Computed properties of BaMg2S3 (P-3m1)

BaMg2S3 was built from CaMg2S3 (P-3m1) by replacing Ca by Ba.

We optimised the atoms and lattice with plane-wave r2SCAN in VASP, keeping the symmetry. We then ran the hybrid HSE06 (VASP) on the result.

Computing times, on virtual CPUs of a shared Intel Xeon server
Method | k-points | One run
r2SCAN (VASP) | 8×8×3 | 2.9 min on 1 CPU
mBJ (VASP) | 8×8×3 | 1.7 min on 1 CPU
OFR2 (VASP) | 8×8×3 | 63 s on 1 CPU
HSE06 (VASP) | 5×5×2 | 2.9 min on 2 CPUs
DD-PBE0 (VASP) | 5×5×2 | 2.5 min on 2 CPUs
HSE06+BSE (VASP) | 9×9×3 | 13 min on 16 CPUs
One run is the wall time to compute the 6-atom cell from scratch, at fixed geometry with those k-points, plus any analysis of its bands, orbitals and charges, which differs between methods. One run of DD-PBE0 (VASP) leaves out the run for its permittivity. The time of a method with +BSE in its name includes its semilocal bands and screening, but not the run whose gap it borrows.

The formation energy's elemental references include the S8 molecule. For the thermal conductivity, force constants were fitted to randomly displaced supercells, with k-meshes of their own, for the phonons' Boltzmann equation with three-phonon, four-phonon and isotope scattering. The crystal is perfect, ordered and at its 0 K volume, and conduction and scattering by electrons are left out. With r2SCAN or PBEsol, half of about 90 measured crystals came within a fifth and nine in ten within a factor of 2, not counting the softest and most anharmonic, for which no value is given. Heat that tunnels between modes is added, by Wigner's formula. Where no program gave Born charges under r2SCAN, PBEsol's were used, which in eleven tests changed a value by up to 4%. Where vibrations are sensitive to thermal motion, as here, PBEsol has typically come out a sixth too low. A random alloy can conduct several times less than an ordered one, and tens of times less if its masses differ widely. A learned potential lacks long-range dipole forces, and is typically 10 to 25% from DFT.

data_BaMg2S3
_symmetry_space_group_name_H-M 'P-3m1'
_symmetry_Int_Tables_number 164
_cell_length_a 3.936
_cell_length_b 3.936
_cell_length_c 9.84
_cell_angle_alpha 90
_cell_angle_beta 90
_cell_angle_gamma 120
loop_
_atom_site_label
_atom_site_fract_x
_atom_site_fract_y
_atom_site_fract_z
Mg1 0.3333 0.6667 0.3524
S1 0 0 0.5
S2 0.6667 0.3333 0.2107
Ba1 0 0 0

Method | Band gap (eV) | Formation energy (eV/atom) | Volume per atom (Å³) | Mean lattice thermal conductivity at 300 K (W/(m K))
r2SCAN | 2.04 | −1.787 | 22.01 | 1.88
HSE06 | 2.60 | n/a | n/a | n/a

In r2SCAN the gap is indirect; the valence edge is mainly S p; the conduction edge is mainly Ba d. PBEsol+D3(BJ) in the program GPAW disagrees on the band gap, giving 1.37 eV. Excitons were added by the Bethe-Salpeter equation (HSE06+BSE, in VASP), on r2SCAN bands moved rigidly to the gap of HSE06. The equation's k-mesh and limited bands can put its refractive index 5% off, or 10% near the absorption edge. HSE06's gap is often 1 to 3 eV too narrow in a wide-gap crystal, and about 1 eV in a thin film, which puts the excitons too low by as much, and an index up to 15% too high. In HSE06+BSE, the mean refractive index at 589 nm is 2.58.

At 0 K, r2SCAN finds no imaginary vibration at the zone centre.